Fe5Ga3Al2 (C2/m)

This crystal was derived from Mn5Ga3Al2 (C2/m; itself made from MnGa by substitution) by replacing Mn by Fe.

Method
PBE: plane-wave DFT (our DFT code), gave the structure
MACE-MPA-0: machine-learned potential, relaxed for itself
r2SCAN: meta-GGA DFT (our DFT code), at the PBE geometry
PBEsol: plane-wave DFT (VASP), at the PBE geometry

Computing times, on virtual CPUs of a shared Intel Xeon (Granite Rapids) server
Method | k-points | One run
PBE (our DFT code) | 9×9×4 | 1.8 min on 6 CPUs
PBEsol (VASP) | 9×9×4 | not given
r2SCAN (our DFT code) | 9×9×4 | 4.6 min on 2 CPUs
MACE-MPA-0 | n/a | under 1 s on 1 CPU
One run is the wall time to compute the 10-atom cell from scratch, at fixed geometry with those k-points, plus any analysis of its bands, orbitals and charges, which differs between methods.

The density of states is a broadened average over interpolated bands, and can be 20% or more from the value at the Fermi level itself. The spins were started parallel, and another order may lie lower.

Structure
{"space_group": "C2/m (No. 12)", "abc_angstrom": [8.245, 3.709, 8.286], "angles": [90, 90.44, 90], "sites": [["Al", "4i", 0.4011, 0, 0.1994], ["Fe", "4i", 0.7002, 0, 0.0997], ["Fe", "4i", 0.1006, 0, 0.2994], ["Fe", "2d", 0, 0.5, 0.5], ["Ga", "2a", 0, 0, 0], ["Ga", "4i", 0.1996, 0, 0.6018]]}

Properties
Property | Method and value
Formation energy (eV/atom) | PBE gives −0.144, MACE-MPA-0 gives −0.161
Spin moment per atom (μB) | PBE gives 0.87, r2SCAN gives 1.20, PBEsol gives 0.87
Volume per atom (Å³) | PBE gives 12.67, MACE-MPA-0 gives 12.70
Bulk modulus (GPa) | MACE-MPA-0 gives 124
Density of states at E_F (states/eV per atom) | PBE gives 0.88, r2SCAN gives 0.57, PBEsol gives 0.96

It has no band gap in PBE, and the states at the Fermi level are mainly Fe d.

Stability
At 0 K, MACE-MPA-0 finds no imaginary vibration in a supercell of 40 atoms.